Crystal record: ZrTi3Se8 (R-3m)

The starting structure is a calculated one from the Alexandria database (agm006021535).

Our DFT code relaxed the cell in r2SCAN+D3(BJ), with our DFT code's soft PAW datasets, plane waves to 500 eV, Gaussian smearing of 0.1 eV. That geometry also served for r2SCAN-L (VASP) and LDA (GPAW). A copy was also relaxed with rVV10 (our DFT code).

Computing times, on virtual CPUs of a shared AMD EPYC server
Method | k-points | One run
r2SCAN+D3(BJ) (our DFT code) | 6×6×6 | 88 s on 1 CPU
r2SCAN+D3(BJ) (GPAW) | 6×6×6 | not given
rVV10 (our DFT code) | 6×6×6 | 55 s on 1 CPU
LDA (GPAW) | 6×6×6 | not given
r2SCAN-L (VASP) | 6×6×6 | not given
r2SCAN+rVV10 (VASP) | 6×6×6 | not given
HSE06+D3(BJ) (our DFT code) | 6×6×6 | 56 s on 12 CPUs
One run is the wall time to compute the 12-atom cell from scratch, at fixed geometry with those k-points, plus any analysis of its bands, orbitals and charges, which differs between methods.

r2SCAN-L is an orbital-free form of r2SCAN, which takes the density's Laplacian in place of the kinetic energy density. The density of states is a broadened average over interpolated bands, and can be 20% or more from the value at the Fermi level itself.

Trigonal, R-3m (No. 166, hexagonal axes), with a = 7.205 Å, c = 18.779 Å
Ti 9e (0, 1/2, 0)
Se 18h (0.1728, 0.3456, 0.0822), 6c (0, 0, 0.2535)
Zr 3a (0, 0, 0)

Property | Method and value
Formation energy (eV/atom) | r2SCAN+D3(BJ) gives −1.344, rVV10 gives −1.114
Volume per atom (Å³) | r2SCAN+D3(BJ) gives 23.45, rVV10 gives 24.10
Bulk modulus (GPa) | rVV10 gives 34
Density of states within 0.4 eV of E_F (states/eV per atom) | r2SCAN+D3(BJ) gives 0.22, rVV10 gives 0.32, r2SCAN-L gives 0.26, LDA gives 0.32
Shear modulus (GPa) | rVV10 gives 14

It has no band gap in r2SCAN+D3(BJ), and the states at the Fermi level are mainly Ti d and Se p.

At 0 K, rVV10 finds it unstable, with imaginary vibration at the zone centre (down to 113i cm⁻¹).